Relaxed structures: Cu2GeSSe2

In Cu2GeSSe2, one S atom in 6 was replaced by N or P. All runs used one cell of 36 atoms, in which the atoms and the lattice relaxed.

Cu2GeSSe2 (Cm), relaxed in r2SCAN (our DFT code):
{"group": "Cm", "cell": {"a": 6.659, "b": 11.579, "c": 6.351, "beta": 90.0}, "sites": [["Cu", "4b", 0.1735, 0.1548, 0.5005], ["Cu", "4b", 0.3266, 0.3453, 0.0006], ["Ge", "2a", 0.1656, 0.5, 0.4914], ["Ge", "2a", 0.3343, 0, 0.9914], ["S", "2a", 0.1634, 0.5, 0.8676], ["S", "2a", 0.3364, 0, 0.3675], ["Se", "4b", 0.1695, 0.1681, 0.8772], ["Se", "4b", 0.3306, 0.3319, 0.3771]]}

Cu2GeSSe2 (Cm), relaxed in PBEsol (our DFT code):
{"group": "Cm", "cell": {"a": 6.613, "b": 11.506, "c": 6.316, "beta": 90.02}, "sites": [["Cu", "4b", 0.1741, 0.1555, 0.5003], ["Cu", "4b", 0.326, 0.3446, 0.0003], ["Ge", "2a", 0.1662, 0.5, 0.4924], ["Ge", "2a", 0.3337, 0, 0.9924], ["S", "2a", 0.1669, 0.5, 0.8705], ["S", "2a", 0.3327, 0, 0.3705], ["Se", "4b", 0.1667, 0.1699, 0.8754], ["Se", "4b", 0.3333, 0.3301, 0.3754]]}

Cu2GeSSe2 (Cm), relaxed in N12 (VASP):
{"group": "Cm", "cell": {"a": 6.646, "b": 11.554, "c": 6.315, "beta": 90.01}, "sites": [["Cu", "4b", 0.1725, 0.1545, 0.0004], ["Cu", "4b", 0.3273, 0.3455, 0.5003], ["Ge", "2a", 0.1655, 0.5, 0.9906], ["Ge", "2a", 0.3347, 0, 0.4913], ["S", "2a", 0.1611, 0.5, 0.366], ["S", "2a", 0.3389, 0, 0.8666], ["Se", "4b", 0.1702, 0.1678, 0.3783], ["Se", "4b", 0.3299, 0.3321, 0.8781]]}

Cu2GeSSe2 (Cm), relaxed in r2SCAN+D3(BJ) (our DFT code):
{"group": "Cm", "cell": {"a": 6.618, "b": 11.507, "c": 6.313, "beta": 90.0}, "sites": [["Cu", "4b", 0.1736, 0.1545, 0.5008], ["Cu", "4b", 0.3266, 0.3456, 0.0008], ["Ge", "2a", 0.1658, 0.5, 0.4913], ["Ge", "2a", 0.3341, 0, 0.9913], ["S", "2a", 0.1634, 0.5, 0.8671], ["S", "2a", 0.3364, 0, 0.3671], ["Se", "4b", 0.1691, 0.1685, 0.8771], ["Se", "4b", 0.3309, 0.3315, 0.3771]]}

Cu2GeSSe2 (Cm), relaxed in HSE06 (our DFT code):
{"group": "Cm", "cell": {"a": 6.718, "b": 11.669, "c": 6.348, "beta": 90.02}, "sites": [["Cu", "4b", 0.1727, 0.1537, 0.0009], ["Cu", "4b", 0.3274, 0.3464, 0.5008], ["Ge", "2a", 0.1657, 0.5, 0.9887], ["Ge", "2a", 0.3343, 0, 0.4888], ["S", "2a", 0.1568, 0.5, 0.362], ["S", "2a", 0.343, 0, 0.8621], ["Se", "4b", 0.1721, 0.1663, 0.381], ["Se", "4b", 0.3278, 0.3337, 0.8809]]}

N substituting for S in Cu2GeSSe2 (Cm), 1 in 6, relaxed in r2SCAN (our DFT code):
36
Lattice="0 6.5751 6.2569 -5.7441 -3.3129 6.2835 5.7441 -3.3129 6.2835" pbc="T T T"
S 0 2.215 3.936
Se -1.903 -1.11 4.018
Se 1.903 -1.11 4.018
Ge 0 2.19 6.313
Cu -1.41 -1.299 6.4
Cu 1.41 -1.299 6.4
Se -3.758 -2.152 7.024
Se 3.758 -2.152 7.024
Se -1.92 1.057 7.02
Se 1.92 1.057 7.02
S 0 4.37 7.093
N 0 -2.442 7.259
Ge 0 -2.272 9.148
Cu -3.952 -2.186 9.387
Cu 3.952 -2.186 9.387
Cu -1.738 1.125 9.405
Cu 1.738 1.125 9.405
Ge 0 4.371 9.464
Se -1.883 -1.171 10.109
Se 1.883 -1.171 10.109
S 0 -4.395 10.198
Se -3.793 2.151 10.181
Se 3.793 2.151 10.181
S 0 2.245 10.314
Cu -1.782 -1.163 12.492
Cu 1.782 -1.163 12.492
Ge 0 -4.417 12.563
Cu -3.953 2.149 12.556
Cu 3.953 2.149 12.556
Ge 0 2.412 12.767
Se -1.914 1.109 13.321
Se 1.914 1.109 13.321
S 0 -2.238 13.352
Ge 0 -2.231 15.72
Cu -1.841 1.112 15.699
Cu 1.841 1.112 15.699

N substituting for S in Cu2GeSSe2 (Cm), 1 in 6, relaxed in PBEsol (our DFT code):
36
Lattice="0 6.5299 6.234 -5.7048 -3.2792 6.249 5.7048 -3.2792 6.249" pbc="T T T"
S 0 2.182 3.898
Se -1.908 -1.079 4.011
Se 1.908 -1.079 4.011
Ge 0 2.179 6.276
Cu -1.396 -1.281 6.361
Cu 1.396 -1.281 6.361
Se -3.693 -2.136 6.996
Se 3.693 -2.136 6.996
Se -1.923 1.03 6.996
Se 1.923 1.03 6.996
S 0 4.369 7.04
N 0 -2.398 7.203
Ge 0 -2.235 9.103
Cu -3.918 -2.153 9.338
Cu 3.918 -2.153 9.338
Cu -1.731 1.127 9.357
Cu 1.731 1.127 9.357
Ge 0 4.356 9.41
S 0 -4.363 10.125
Se -1.888 -1.135 10.079
Se 1.888 -1.135 10.079
Se -3.742 2.163 10.145
Se 3.742 2.163 10.145
S 0 2.217 10.243
Cu -1.783 -1.152 12.441
Cu 1.783 -1.152 12.441
Ge 0 -4.378 12.499
Cu -3.917 2.148 12.497
Cu 3.917 2.148 12.497
Ge 0 2.399 12.688
S 0 -2.188 13.273
Se -1.92 1.091 13.267
Se 1.92 1.091 13.267
Ge 0 -2.184 15.64
Cu -1.832 1.128 15.626
Cu 1.832 1.128 15.626

N substituting for S in Cu2GeSSe2 (Cm), 1 in 6, relaxed in N12 (VASP):
36
Lattice="0 6.5597 6.2203 -5.7358 -3.3027 6.2441 5.7358 -3.3027 6.2441" pbc="T T T"
S 0 2.225 3.921
Se -1.901 -1.108 3.99
Se 1.901 -1.108 3.99
Ge 0 2.187 6.281
Cu -1.396 -1.266 6.351
Cu 1.396 -1.266 6.351
Se -3.756 -2.141 6.968
Se 3.756 -2.141 6.968
Se -1.916 1.06 6.976
Se 1.916 1.06 6.976
S 0 4.343 7.063
N 0 -2.439 7.222
Ge 0 -2.265 9.096
Cu -3.951 -2.184 9.326
Cu 3.951 -2.184 9.326
Cu -1.729 1.12 9.354
Cu 1.729 1.12 9.354
Ge 0 4.363 9.418
Se -1.88 -1.172 10.037
Se 1.88 -1.172 10.037
S 0 -4.368 10.137
Se -3.79 2.141 10.113
Se 3.79 2.141 10.113
S 0 2.26 10.27
Cu -1.773 -1.159 12.412
Cu 1.773 -1.159 12.412
Ge 0 -4.411 12.482
Cu -3.951 2.147 12.481
Cu 3.951 2.147 12.481
Ge 0 2.413 12.705
Se -1.909 1.111 13.233
Se 1.909 1.111 13.233
S 0 -2.254 13.276
Ge 0 -2.225 15.624
Cu -1.835 1.107 15.603
Cu 1.835 1.107 15.603

N substituting for S in Cu2GeSSe2 (Cm), 1 in 6, relaxed in r2SCAN+D3(BJ) (our DFT code):
36
Lattice="0 6.5362 6.2192 -5.7086 -3.2911 6.2433 5.7086 -3.2911 6.2433" pbc="T T T"
S 0 2.202 3.915
Se -1.897 -1.099 3.993
Se 1.897 -1.099 3.993
Ge 0 2.179 6.276
Cu -1.403 -1.29 6.356
Cu 1.403 -1.29 6.356
Se -3.727 -2.136 6.978
Se 3.727 -2.136 6.978
Se -1.913 1.047 6.976
Se 1.913 1.047 6.976
S 0 4.348 7.051
N 0 -2.428 7.215
Ge 0 -2.255 9.096
Cu -3.93 -2.171 9.328
Cu 3.93 -2.171 9.328
Cu -1.724 1.122 9.343
Cu 1.724 1.122 9.343
Ge 0 4.35 9.406
Se -1.875 -1.159 10.047
Se 1.875 -1.159 10.047
S 0 -4.367 10.136
Se -3.765 2.142 10.117
Se 3.765 2.142 10.117
S 0 2.233 10.255
Cu -1.772 -1.156 12.414
Cu 1.772 -1.156 12.414
Ge 0 -4.389 12.486
Cu -3.931 2.14 12.477
Cu 3.931 2.14 12.477
Ge 0 2.396 12.683
Se -1.907 1.099 13.234
Se 1.907 1.099 13.234
S 0 -2.22 13.271
Ge 0 -2.212 15.623
Cu -1.827 1.109 15.597
Cu 1.827 1.109 15.597

N substituting for S in Cu2GeSSe2 (Cm), 1 in 6, relaxed in HSE06 (our DFT code):
36
Lattice="0 6.6249 6.2535 -5.7938 -3.3367 6.2787 5.7938 -3.3367 6.2787" pbc="T T T"
Se -1.907 -1.137 4.002
Se 1.907 -1.137 4.002
S 0 2.272 3.97
Ge 0 2.203 6.328
Cu -1.422 -1.31 6.399
Cu 1.422 -1.31 6.399
Se -3.825 -2.155 6.999
Se 3.825 -2.155 6.999
Se -1.923 1.08 6.99
Se 1.923 1.08 6.99
S 0 4.363 7.125
N 0 -2.483 7.277
Ge 0 -2.291 9.147
Cu -3.994 -2.212 9.384
Cu 3.994 -2.212 9.384
Cu -1.738 1.128 9.39
Cu 1.738 1.128 9.39
Ge 0 4.407 9.481
Se -1.881 -1.197 10.072
Se 1.881 -1.197 10.072
S 0 -4.39 10.222
Se -3.843 2.148 10.153
Se 3.843 2.148 10.153
S 0 2.306 10.349
Cu -1.787 -1.153 12.471
Cu 1.787 -1.153 12.471
Cu -3.994 2.166 12.546
Cu 3.994 2.166 12.546
Ge 0 -4.44 12.566
Ge 0 2.438 12.782
Se -1.91 1.144 13.292
Se 1.91 1.144 13.292
S 0 -2.282 13.374
Ge 0 -2.245 15.724
Cu -1.842 1.114 15.683
Cu 1.842 1.114 15.683

P substituting for S in Cu2GeSSe2 (Cm), 1 in 6, relaxed in r2SCAN (our DFT code):
36
Lattice="0 6.659 6.343 -5.7817 -3.3314 6.345 5.7817 -3.3314 6.345" pbc="T T T"
Se -1.96 -1.112 3.93
Se 1.96 -1.112 3.93
S 0 2.234 4.012
Cu -1.809 -1.148 6.327
Cu 1.809 -1.148 6.327
Ge 0 2.222 6.406
Se -3.827 -2.211 7.123
P 0 -2.154 7.107
Se 3.827 -2.211 7.123
Se -1.954 1.133 7.139
Se 1.954 1.133 7.139
S 0 4.412 7.199
Ge 0 -2.241 9.448
Cu -3.969 -2.154 9.513
Cu 3.969 -2.154 9.513
Cu -1.79 1.136 9.526
Cu 1.79 1.136 9.526
Ge 0 4.423 9.595
Se -1.918 -1.139 10.316
Se 1.918 -1.139 10.316
Se -3.833 2.197 10.315
Se 3.833 2.197 10.315
S 0 -4.414 10.363
S 0 2.238 10.379
Ge 0 -4.458 12.73
Cu -1.771 -1.169 12.687
Cu 1.771 -1.169 12.687
Cu -3.973 2.158 12.706
Cu 3.973 2.158 12.706
Ge 0 2.305 12.79
S 0 -2.269 13.538
Se -1.926 1.1 13.465
Se 1.926 1.1 13.465
Cu -1.776 1.139 15.845
Cu 1.776 1.139 15.845
Ge 0 -2.233 15.926

P substituting for S in Cu2GeSSe2 (Cm), 1 in 6, relaxed in PBEsol (our DFT code):
36
Lattice="0 6.6007 6.3144 -5.744 -3.303 6.3172 5.744 -3.303 6.3172" pbc="T T T"
Se -1.971 -1.085 3.923
Se 1.971 -1.085 3.923
S 0 2.195 3.97
Cu -1.817 -1.128 6.294
Cu 1.817 -1.128 6.294
Ge 0 2.198 6.366
Se -3.78 -2.21 7.102
Se 3.78 -2.21 7.102
P 0 -2.112 7.055
Se -1.96 1.108 7.128
Se 1.96 1.108 7.128
S 0 4.391 7.15
Ge 0 -2.218 9.398
Cu -3.939 -2.135 9.469
Cu 3.939 -2.135 9.469
Cu -1.784 1.134 9.492
Cu 1.784 1.134 9.492
Ge 0 4.392 9.547
S 0 -4.396 10.296
Se -1.925 -1.115 10.28
Se 1.925 -1.115 10.28
Se -3.789 2.193 10.284
S 0 2.199 10.323
Se 3.789 2.193 10.284
Cu -1.771 -1.169 12.632
Cu 1.771 -1.169 12.632
Ge 0 -4.432 12.664
Cu -3.944 2.133 12.652
Cu 3.944 2.133 12.652
Ge 0 2.278 12.728
Se -1.934 1.073 13.417
Se 1.934 1.073 13.417
S 0 -2.236 13.454
Ge 0 -2.212 15.843
Cu -1.771 1.127 15.777
Cu 1.771 1.127 15.777

P substituting for S in Cu2GeSSe2 (Cm), 1 in 6, relaxed in N12 (VASP):
36
Lattice="0 6.6448 6.3084 -5.7678 -3.3232 6.3092 5.7678 -3.3232 6.3092" pbc="T T T"
Se -1.952 -1.116 3.898
Se 1.952 -1.116 3.898
S 0 2.246 4.001
Cu -1.802 -1.137 6.287
Cu 1.802 -1.137 6.287
Ge 0 2.22 6.376
Se -3.819 -2.198 7.079
P 0 -2.164 7.077
Se 3.819 -2.198 7.079
Se -1.945 1.134 7.096
Se 1.945 1.134 7.096
S 0 4.386 7.166
Ge 0 -2.239 9.399
Cu -3.961 -2.154 9.464
Cu 3.961 -2.154 9.464
Cu -1.786 1.127 9.48
Cu 1.786 1.127 9.48
Ge 0 4.41 9.542
S 0 -4.388 10.314
Se -1.912 -1.143 10.254
Se 1.912 -1.143 10.254
Se -3.828 2.189 10.25
S 0 2.248 10.327
Se 3.828 2.189 10.25
Cu -1.77 -1.158 12.619
Cu 1.77 -1.158 12.619
Cu -3.968 2.165 12.636
Cu 3.968 2.165 12.636
Ge 0 -4.444 12.663
Ge 0 2.301 12.718
Se -1.922 1.106 13.381
Se 1.922 1.106 13.381
S 0 -2.276 13.47
Ge 0 -2.229 15.837
Cu -1.768 1.134 15.754
Cu 1.768 1.134 15.754

P substituting for S in Cu2GeSSe2 (Cm), 1 in 6, relaxed in r2SCAN+D3(BJ) (our DFT code):
36
Lattice="0 6.6159 6.3069 -5.7442 -3.3104 6.3095 5.7442 -3.3104 6.3095" pbc="T T T"
Se -1.953 -1.102 3.907
Se 1.953 -1.102 3.907
S 0 2.219 3.991
Cu -1.8 -1.137 6.286
Cu 1.8 -1.137 6.286
Ge 0 2.207 6.37
Se -3.797 -2.199 7.084
Se 3.797 -2.199 7.084
P 0 -2.138 7.065
Se -1.947 1.124 7.1
Se 1.947 1.124 7.1
S 0 4.383 7.16
Ge 0 -2.227 9.392
Cu -3.945 -2.139 9.458
Cu 3.945 -2.139 9.458
Cu -1.777 1.128 9.472
Cu 1.777 1.128 9.472
Ge 0 4.395 9.541
S 0 -4.385 10.306
Se -1.909 -1.131 10.26
Se 1.909 -1.131 10.26
Se -3.803 2.184 10.259
S 0 2.222 10.321
Se 3.803 2.184 10.259
Cu -1.757 -1.163 12.616
Cu 1.757 -1.163 12.616
Cu -3.949 2.143 12.635
Cu 3.949 2.143 12.635
Ge 0 -4.432 12.658
Ge 0 2.29 12.715
Se -1.917 1.09 13.39
Se 1.917 1.09 13.39
S 0 -2.258 13.465
Ge 0 -2.22 15.837
Cu -1.762 1.129 15.756
Cu 1.762 1.129 15.756

P substituting for S in Cu2GeSSe2 (Cm), 1 in 6, relaxed in HSE06 (our DFT code):
36
Lattice="0 6.7112 6.3626 -5.8175 -3.3541 6.361 5.8175 -3.3541 6.361" pbc="T T T"
Se -1.951 -1.141 3.918
Se 1.951 -1.141 3.918
S 0 2.294 4.06
Cu -1.806 -1.148 6.334
Cu 1.806 -1.148 6.334
Ge 0 2.246 6.435
Se -3.867 -2.203 7.125
Se 3.867 -2.203 7.125
Se -1.945 1.158 7.137
Se 1.945 1.158 7.137
P 0 -2.202 7.153
S 0 4.41 7.246
Ge 0 -2.255 9.491
Cu -3.992 -2.173 9.536
Cu 3.992 -2.173 9.536
Cu -1.796 1.133 9.548
Cu 1.796 1.133 9.548
Ge 0 4.457 9.627
Se -1.913 -1.162 10.335
Se 1.913 -1.162 10.335
Se -3.877 2.197 10.323
Se 3.877 2.197 10.323
S 0 -4.401 10.425
S 0 2.296 10.425
Cu -1.779 -1.16 12.724
Cu 1.779 -1.16 12.724
Cu -3.996 2.19 12.741
Cu 3.996 2.19 12.741
Ge 0 -4.48 12.775
Ge 0 2.322 12.824
Se -1.919 1.132 13.486
Se 1.919 1.132 13.486
S 0 -2.318 13.612
Cu -1.775 1.143 15.889
Cu 1.775 1.143 15.889
Ge 0 -2.246 15.982
